Computed properties of NiAu2Zn2 (C2/m)

The starting structure is a calculated one from the Alexandria database (agm005824652).

How was it computed?
The geometry is from r2SCAN (VASP, 450 eV cutoff) under symmetry constraints. Values from PBEsol (VASP) and the machine-learned potential SevenNet-l3i5 follow a separate relaxation.

Computing times, on virtual CPUs of a shared Intel Xeon server
Method | k-points | One run
r2SCAN (VASP) | 14×14×14 | not given
r2SCAN (GPAW) | 14×14×14 | 31 min on 8 CPUs
PBEsol (VASP) | 14×14×14 | not given
SevenNet-l3i5 | n/a | under 1 s on 1 CPU
PBEsol+DMFT (w2dynamics) | 12×12×12 | not given
One run is the wall time to compute the 5-atom cell from scratch, at fixed geometry with those k-points, plus any analysis of its bands, orbitals and charges, which differs between methods. DMFT's k-points and times are for primitive cells, which can have fewer atoms, and one run covers its bands and all the iterations of its loop.

The properties listed below are for a state with no moment on Ni. The density of states is a broadened average over interpolated bands, and can be 20% or more from the value at the Fermi level itself.

What does the calculation predict?
Method | Formation energy (eV/atom) | Volume per atom (Å³) | Bulk modulus (GPa) | Density of states at E_F (states/eV per atom)
r2SCAN | −0.134 | 14.63 | n/a | 0.41
PBEsol | −0.149 | 14.30 | n/a | 0.43
SevenNet-l3i5 | −0.158 | 15.32 | 105 | n/a

It has no band gap in r2SCAN. Dynamical mean-field theory (PBEsol+DMFT in w2dynamics; U = 8.5 eV and J = 0.93 eV on Ni d) describes the paramagnet at 600 K. Such results depend on U and J. The paramagnet is a Fermi liquid. It has a mass enhancement of 1.3 and no large unscreened d moment.

What is known of its stability?
At 0 K, SevenNet-l3i5 finds a vibration that is very soft or unstable.

Where are the atoms?
The crystal is monoclinic (C2/m). Its primitive cell in POSCAR format:
NiAu2Zn2
1.0
0 -2.9756 0
-4.657 1.4878 -0.1258
-0.5633 1.4878 -5.2922
Ni Zn Au
1 2 2
Direct
0 0 0
0.5823 0.805 0.3597
0.4177 0.195 0.6403
0.7979 0.3718 0.224
0.2021 0.6282 0.776